Relaxed structures: Cu2ZnGeTe4

In Cu2ZnGeTe4, one Zn atom in 5 was replaced by V or Ir. All runs used one cell of 40 atoms, in which the atoms and the lattice relaxed.

Cu2ZnGeTe4 (I-42m), relaxed in r2SCAN+D3(BJ):
{"group": "I-42m", "cell": {"a": 5.983, "c": 11.936}, "sites": [["Cu", "4d", 0, 0.5, 0.25], ["Ge", "2b", 0, 0, 0.5], ["Te", "8i", 0.2498, 0.2498, 0.6326], ["Zn", "2a", 0, 0, 0]]}

V substituting for Zn in Cu2ZnGeTe4 (I-42m), 1 in 5, spin-polarized, relaxed in r2SCAN:
{"group": "I-4", "cell": {"a": 13.503, "c": 12.006}, "sites": [["Cu", "2c", 0, 0.5, 0.25], ["Cu", "2d", 0, 0.5, 0.75], ["Cu", "8g", 0.0992, 0.7991, 0.7492], ["Cu", "8g", 0.1007, 0.7999, 0.2512], ["Ge", "2b", 0, 0, 0.5], ["Ge", "8g", 0.1005, 0.3011, 0.9994], ["Te", "8g", 0.0495, 0.6498, 0.3673], ["Te", "8g", 0.0499, 0.6499, 0.8674], ["Te", "8g", 0.0499, 0.1497, 0.6318], ["Te", "8g", 0.05, 0.1498, 0.1339], ["Te", "8g", 0.2498, 0.7498, 0.1332], ["V", "2a", 0, 0, 0], ["Zn", "8g", 0.1002, 0.3, 0.4999]]}

V substituting for Zn in Cu2ZnGeTe4 (I-42m), 1 in 5, spin-polarized, relaxed in PBEsol:
{"group": "I-4", "cell": {"a": 13.405, "c": 11.882}, "sites": [["Cu", "2c", 0, 0.5, 0.25], ["Cu", "2d", 0, 0.5, 0.75], ["Cu", "8g", 0.0992, 0.7992, 0.7493], ["Cu", "8g", 0.1003, 0.8002, 0.2512], ["Ge", "2b", 0, 0, 0.5], ["Ge", "8g", 0.1007, 0.3004, 0.9998], ["Te", "8g", 0.0487, 0.6502, 0.3659], ["Te", "8g", 0.0492, 0.1469, 0.1344], ["Te", "8g", 0.0501, 0.1506, 0.6328], ["Te", "8g", 0.0504, 0.6497, 0.8664], ["Te", "8g", 0.2489, 0.2507, 0.3652], ["V", "2a", 0, 0, 0], ["Zn", "8g", 0.1003, 0.3001, 0.4999]]}

V substituting for Zn in Cu2ZnGeTe4 (I-42m), 1 in 5, spin-polarized, relaxed in r2SCAN+D3(BJ):
{"group": "I-4", "cell": {"a": 13.418, "c": 11.932}, "sites": [["Cu", "2c", 0, 0.5, 0.25], ["Cu", "2d", 0, 0.5, 0.75], ["Cu", "8g", 0.0992, 0.7991, 0.7492], ["Cu", "8g", 0.1008, 0.7999, 0.2511], ["Ge", "2b", 0, 0, 0.5], ["Ge", "8g", 0.1005, 0.301, 0.9996], ["Te", "8g", 0.0494, 0.6499, 0.3672], ["Te", "8g", 0.05, 0.1499, 0.6318], ["Te", "8g", 0.05, 0.6498, 0.8675], ["Te", "8g", 0.05, 0.1497, 0.1342], ["Te", "8g", 0.2497, 0.2502, 0.3668], ["V", "2a", 0, 0, 0], ["Zn", "8g", 0.1002, 0.3, 0.4999]]}

Ir substituting for Zn in Cu2ZnGeTe4 (I-42m), 1 in 5, relaxed in r2SCAN:
{"group": "I-4", "cell": {"a": 13.465, "c": 11.962}, "sites": [["Cu", "2c", 0, 0.5, 0.25], ["Cu", "2d", 0, 0.5, 0.75], ["Cu", "8g", 0.0986, 0.8009, 0.2488], ["Cu", "8g", 0.0999, 0.8015, 0.7507], ["Ge", "2b", 0, 0, 0.5], ["Ge", "8g", 0.1006, 0.2995, 0.0018], ["Ir", "2a", 0, 0, 0], ["Te", "8g", 0.0477, 0.1419, 0.1295], ["Te", "8g", 0.0481, 0.6513, 0.3664], ["Te", "8g", 0.0492, 0.6507, 0.8678], ["Te", "8g", 0.0498, 0.1492, 0.6322], ["Te", "8g", 0.2499, 0.25, 0.3664], ["Zn", "8g", 0.101, 0.3006, 0.5002]]}

Ir substituting for Zn in Cu2ZnGeTe4 (I-42m), 1 in 5, relaxed in PBEsol:
{"group": "I-4", "cell": {"a": 13.387, "c": 11.852}, "sites": [["Cu", "2c", 0, 0.5, 0.25], ["Cu", "2d", 0, 0.5, 0.75], ["Cu", "8g", 0.0987, 0.8009, 0.2492], ["Cu", "8g", 0.1, 0.8012, 0.7503], ["Ge", "2b", 0, 0, 0.5], ["Ge", "8g", 0.1009, 0.2995, 0.0015], ["Ir", "2a", 0, 0, 0], ["Te", "8g", 0.0471, 0.6515, 0.3652], ["Te", "8g", 0.0475, 0.1414, 0.131], ["Te", "8g", 0.0499, 0.6505, 0.8665], ["Te", "8g", 0.0501, 0.1502, 0.6336], ["Te", "8g", 0.2486, 0.2507, 0.3652], ["Zn", "8g", 0.1009, 0.3007, 0.5007]]}

Ir substituting for Zn in Cu2ZnGeTe4 (I-42m), 1 in 5, relaxed in r2SCAN+D3(BJ):
{"group": "I-4", "cell": {"a": 13.38, "c": 11.888}, "sites": [["Cu", "2c", 0, 0.5, 0.25], ["Cu", "2d", 0, 0.5, 0.75], ["Cu", "8g", 0.0986, 0.8008, 0.2488], ["Cu", "8g", 0.1, 0.8013, 0.7505], ["Ge", "2b", 0, 0, 0.5], ["Ge", "8g", 0.1005, 0.2994, 0.0021], ["Ir", "2a", 0, 0, 0], ["Te", "8g", 0.0478, 0.1422, 0.13], ["Te", "8g", 0.048, 0.6514, 0.3664], ["Te", "8g", 0.0492, 0.6507, 0.8678], ["Te", "8g", 0.0498, 0.1493, 0.6322], ["Te", "8g", 0.2499, 0.2499, 0.8666], ["Zn", "8g", 0.1011, 0.3005, 0.5003]]}
